Relaxed structures: AlSc2InN4

In AlSc2InN4, a fraction x of the In atoms was replaced by Ga. Every composition used one cell of 16 atoms with 2 of these sites, and the atoms and the lattice relaxed.

AlSc2GaN4 (I4/mmm), relaxed in PBEsol (VASP):
{"group": "I4/mmm", "cell": {"a": 4.32, "c": 8.744}, "sites": [["Al", "2a", 0, 0, 0], ["Ga", "2b", 0, 0, 0.5], ["N", "4c", 0, 0.5, 0], ["N", "4e", 0, 0, 0.2375], ["Sc", "4d", 0, 0.5, 0.25]]}
